Relaxed structures: H4NI

One point defect at a time was put into H4NI: H vacancy; N vacancy; I vacancy. The perfect cell has 48 atoms. Its lattice was held, and the atoms relaxed.

A neutral H vacancy in H4NI (P4/nmm), 48-atom cell, spin-polarized, relaxed in HSE06+D3 (VASP):
47
Lattice="0 0 8.8307 6.1233 6.1233 -4.4154 -6.1233 6.1233 4.4154" pbc="T T T"
H 2.213 9.159 -0.603
H 2.223 2.614 -0.327
N 0.089 6.14 -0.001
N 6.034 6.14 -0.001
N 3.062 9.166 -0.012
H -0.757 6.141 0.587
H 0.934 6.121 0.594
H 5.189 6.121 0.594
H 3.062 8.335 0.601
H 3.062 3.399 0.894
I 3.062 6.12 1.992
I 0.123 9.296 2.406
I -0.038 3.098 2.479
H 0.093 5.35 3.739
H 0.146 7.042 3.713
H -0.1 0.868 3.833
H -2.213 3.036 3.812
H -0.083 11.424 3.811
H 2.218 3.158 3.855
H 2.217 9.153 3.853
H -2.223 8.738 4.088
N 0.115 6.206 4.317
N 6.008 6.206 4.317
N 3.062 3.144 4.446
N 3.062 9.152 4.449
N -3.062 8.738 4.662
H -5.394 6.241 4.9
H -0.729 6.241 4.9
H 0.952 6.189 4.922
H 5.171 6.189 4.922
H -3.062 3.889 4.977
H 3.062 8.308 5.044
H 3.062 3.974 5.061
I -3.062 6.508 6.131
I 3.062 6.145 6.404
I -0.123 3.173 6.822
I 0.038 9.222 6.895
H -0.146 0.919 8.128
H 0.083 5.3 8.227
H 0.1 6.992 8.249
H -0.093 11.473 8.154
H -2.217 3.03 8.269
H -2.218 9.281 8.27
H -5.366 6.141 9.418
H -3.062 8.409 9.435
H -3.062 3.874 9.456
I -3.062 6.151 10.644

A neutral H vacancy in H4NI (P4/nmm), 48-atom cell, spin-polarized, relaxed in rVV10 (our DFT code):
47
Lattice="0 0 8.7251 6.1013 6.1013 -4.3625 -6.1013 6.1013 4.3625" pbc="T T T"
H 2.194 9.144 -0.61
H 2.202 2.639 -0.332
N 0.089 6.117 -0.012
N 6.013 6.117 -0.012
H -0.767 6.117 0.583
H 0.942 6.102 0.593
H 5.16 6.102 0.593
H 3.051 8.323 0.616
H 3.051 3.436 0.9
I 3.051 6.1 2.039
I 0.095 9.25 2.302
I -0.035 3.082 2.356
H 0.065 5.313 3.694
H 0.107 7.023 3.679
H -0.088 11.369 3.743
H -0.098 0.875 3.76
H -2.194 3.043 3.753
H 2.198 3.138 3.774
H 2.198 9.119 3.787
H -2.202 8.741 4.031
N 0.083 6.173 4.286
N 6.019 6.173 4.286
N -3.051 3.056 4.352
N 3.051 3.127 4.373
N 3.051 9.12 4.39
N -3.051 8.744 4.61
H -3.051 3.919 4.925
H -5.33 6.2 4.878
H -0.771 6.2 4.878
H 0.93 6.158 4.897
H 5.171 6.158 4.897
H 3.051 3.968 4.994
H 3.051 8.267 4.994
I -3.051 6.377 6.191
I 3.051 6.115 6.402
I -0.095 3.148 6.665
I 0.035 9.184 6.719
H -0.107 0.921 8.042
H -2.198 3.018 8.15
H 0.088 5.267 8.106
H 0.098 6.976 8.122
H -2.198 9.239 8.136
H -0.065 11.414 8.057
H -3.051 3.874 9.349
H -5.334 6.117 9.308
H -3.051 8.364 9.321
I -3.051 6.133 10.601

A neutral H vacancy in H4NI (P4/nmm), 48-atom cell, spin-polarized, relaxed in r2SCAN+D3(BJ) (our DFT code):
47
Lattice="0 0 8.6712 6.0818 6.0818 -4.3356 -6.0818 6.0818 4.3356" pbc="T T T"
H 2.193 9.109 -0.611
H 2.2 2.586 -0.31
N 0.099 6.099 -0.008
N 5.983 6.099 -0.008
H -0.747 6.1 0.58
H 0.942 6.083 0.591
H 5.14 6.083 0.591
H 3.041 8.3 0.604
H 3.041 3.386 0.905
I 3.041 6.085 2.056
I -0.041 3.077 2.321
I 0.111 9.23 2.267
H 0.129 6.997 3.646
H -0.111 0.867 3.743
H -2.193 3.027 3.724
H 0.08 5.307 3.664
H -0.098 11.34 3.726
H 2.198 3.142 3.767
H 2.197 9.082 3.772
H -2.2 8.668 4.026
N 0.1 6.159 4.248
N 5.982 6.159 4.248
N -3.041 3.042 4.317
N 3.041 3.128 4.36
N 3.041 9.084 4.368
N -3.041 8.681 4.597
H -5.338 6.189 4.834
H -0.743 6.189 4.834
H -3.041 3.895 4.882
H 0.938 6.141 4.853
H 5.144 6.141 4.853
H 3.041 3.957 4.977
H 3.041 8.242 4.966
I -3.041 6.423 6.134
I 3.041 6.101 6.388
I -0.111 3.148 6.603
I 0.041 9.159 6.657
H -0.129 0.916 7.982
H -0.08 11.388 8
H -2.197 3 8.107
H 0.098 5.259 8.062
H 0.111 6.949 8.079
H -2.198 9.224 8.102
H -3.041 3.848 9.294
H -5.334 6.1 9.251
H -3.041 8.352 9.27
I -3.041 6.114 10.536

A neutral H vacancy in H4NI (P4/nmm), 48-atom cell, spin-polarized, relaxed in vdW-DF2 (VASP):
47
Lattice="0 0 8.9944 6.2576 6.2576 -4.4972 -6.2576 6.2576 4.4972" pbc="T T T"
H 2.276 9.366 -0.607
H 2.288 2.751 -0.351
N 0.103 6.264 -0.011
N 6.155 6.264 -0.011
N 3.129 9.375 -0.012
H 0.95 6.247 0.59
H 5.307 6.247 0.59
H -0.749 6.266 0.58
H 3.129 8.542 0.607
H 3.129 3.516 0.888
I 3.129 6.265 2.06
I 0.133 9.494 2.42
I -0.04 3.16 2.492
H 0.05 5.486 3.831
H 0.098 7.187 3.815
H -0.114 0.861 3.899
H -2.276 3.108 3.89
H 2.28 3.215 3.892
H -0.098 11.677 3.882
H 2.281 9.357 3.955
H -2.288 9.009 4.146
N 0.07 6.343 4.419
N 3.129 3.205 4.488
N 3.129 9.356 4.555
N -3.129 8.996 4.724
H 0.913 6.324 5.025
H 5.344 6.324 5.025
H -5.478 6.372 5.007
H -0.779 6.372 5.007
H -3.129 3.973 5.062
H 3.129 4.042 5.104
H 3.129 8.506 5.153
I -3.129 6.472 6.359
I 3.129 6.264 6.532
I -0.133 3.236 6.917
I 0.04 9.418 6.989
H -0.098 0.929 8.312
H -0.05 11.744 8.329
H 0.098 5.419 8.379
H 0.114 7.119 8.396
H -2.28 9.473 8.389
H -2.281 3.099 8.453
N -0.07 0.085 8.916
H -3.129 3.949 9.646
H -5.509 6.266 9.574
H -3.129 8.603 9.568
I -3.129 6.305 10.867

A neutral H vacancy in H4NI (P4/nmm), 48-atom cell, spin-polarized, relaxed in LDA (SIESTA):
47
Lattice="0 0 8.4688 5.89 5.89 -4.2344 -5.89 5.89 4.2344" pbc="T T T"
H 2.065 8.847 -0.604
H 2.074 2.573 -0.37
N 0.063 5.906 -0.014
N 5.827 5.906 -0.014
H -0.816 5.905 0.595
H 0.938 5.895 0.605
H 4.952 5.895 0.605
H 2.945 8.009 0.656
H 2.945 3.404 0.884
I 2.945 5.877 1.956
I -0.035 2.976 2.291
I 0.049 8.901 2.256
H -0.07 0.897 3.613
H -2.065 2.957 3.631
H 2.069 3.017 3.621
H 0.062 5.063 3.566
H 0.102 6.819 3.552
H 2.069 8.791 3.627
H -0.067 10.922 3.602
H -2.074 8.463 3.864
N -2.945 2.974 4.246
N 2.945 3.008 4.235
N 0.079 5.946 4.173
N 5.811 5.946 4.173
N 2.945 8.794 4.243
N -2.945 8.47 4.459
H -2.945 3.864 4.823
H 0.949 5.932 4.8
H 4.941 5.932 4.8
H -5.092 5.975 4.777
H -0.798 5.975 4.777
H 2.945 3.873 4.868
H 2.945 7.921 4.865
I -2.945 6.185 5.992
I 2.945 5.898 6.215
I -0.049 3.011 6.49
I 0.035 8.866 6.525
H -0.102 0.929 7.787
H 0.067 5.032 7.836
H 0.07 6.787 7.848
H -0.062 10.953 7.801
H -2.069 2.901 7.861
H -2.069 8.907 7.856
H -2.945 3.784 9.087
H -5.074 5.905 9.064
H -2.945 8.013 9.072
I -2.945 5.907 10.307

A neutral I vacancy in H4NI (P4/nmm), 48-atom cell, spin-polarized, relaxed in HSE06+D3 (VASP):
{"group": "I4mm", "cell": {"a": 12.247, "c": 8.831}, "sites": [["H", "8d", 0, 0.1698, 0.8115], ["H", "8d", 0, 0.1854, 0.316], ["H", "8d", 0, 0.3082, 0.8238], ["H", "8d", 0, 0.3235, 0.3172], ["H", "16e", 0.0689, 0.2455, 0.684], ["H", "16e", 0.069, 0.2548, 0.1824], ["I", "2a", 0, 0, 0.4565], ["I", "4b", 0, 0.5, 0.4726], ["I", "8c", 0.2475, 0.2475, 0.0275], ["N", "8d", 0, 0.2424, 0.751], ["N", "8d", 0, 0.2546, 0.2495]]}

A neutral I vacancy in H4NI (P4/nmm), 48-atom cell, spin-polarized, relaxed in rVV10 (our DFT code):
{"group": "I4mm", "cell": {"a": 12.203, "c": 8.725}, "sites": [["H", "8d", 0, 0.1703, 0.3156], ["H", "8d", 0, 0.1842, 0.8173], ["H", "8d", 0, 0.3108, 0.3251], ["H", "8d", 0, 0.3242, 0.8186], ["H", "16e", 0.0699, 0.2456, 0.183], ["H", "16e", 0.0699, 0.2547, 0.6803], ["I", "2a", 0, 0, 0.9677], ["I", "4b", 0, 0.5, 0.4817], ["I", "8c", 0.248, 0.248, 0.5177], ["N", "8d", 0, 0.2432, 0.2519], ["N", "8d", 0, 0.2544, 0.7492]]}

A neutral I vacancy in H4NI (P4/nmm), 48-atom cell, spin-polarized, relaxed in r2SCAN+D3(BJ) (our DFT code):
{"group": "I4mm", "cell": {"a": 12.164, "c": 8.671}, "sites": [["H", "8d", 0, 0.1657, 0.3122], ["H", "8d", 0, 0.1868, 0.816], ["H", "8d", 0, 0.3051, 0.3283], ["H", "8d", 0, 0.3257, 0.8189], ["H", "16e", 0.0693, 0.2441, 0.184], ["H", "16e", 0.0694, 0.2575, 0.6806], ["I", "2a", 0, 0, 0.9604], ["I", "4b", 0, 0.5, 0.4854], ["I", "8c", 0.2481, 0.2481, 0.5159], ["N", "8d", 0, 0.24, 0.2524], ["N", "8d", 0, 0.2568, 0.749]]}

A neutral I vacancy in H4NI (P4/nmm), 48-atom cell, spin-polarized, relaxed in vdW-DF2 (VASP):
{"group": "I4mm", "cell": {"a": 12.515, "c": 8.994}, "sites": [["H", "8d", 0, 0.1691, 0.8094], ["H", "8d", 0, 0.1886, 0.3154], ["H", "8d", 0, 0.3053, 0.8241], ["H", "8d", 0, 0.3245, 0.3173], ["H", "16e", 0.0678, 0.2571, 0.1838], ["H", "16e", 0.0678, 0.2451, 0.6846], ["I", "2a", 0, 0, 0.4535], ["I", "4b", 0, 0.5, 0.4768], ["I", "8c", 0.2464, 0.2464, 0.0241], ["N", "8d", 0, 0.2414, 0.7508], ["N", "8d", 0, 0.2569, 0.2502]]}

A neutral I vacancy in H4NI (P4/nmm), 48-atom cell, spin-polarized, relaxed in LDA (SIESTA):
{"group": "I4mm", "cell": {"a": 11.78, "c": 8.469}, "sites": [["H", "8d", 0, 0.1587, 0.8183], ["H", "8d", 0, 0.1804, 0.3176], ["H", "8d", 0, 0.309, 0.8347], ["H", "8d", 0, 0.3294, 0.3203], ["H", "16e", 0.0743, 0.2426, 0.6826], ["H", "16e", 0.0745, 0.2563, 0.1741], ["I", "2a", 0, 0, 0.4609], ["I", "4b", 0, 0.5, 0.4798], ["I", "8c", 0.2498, 0.2498, 0.5188], ["N", "8d", 0, 0.2385, 0.7552], ["N", "8d", 0, 0.2554, 0.2464]]}
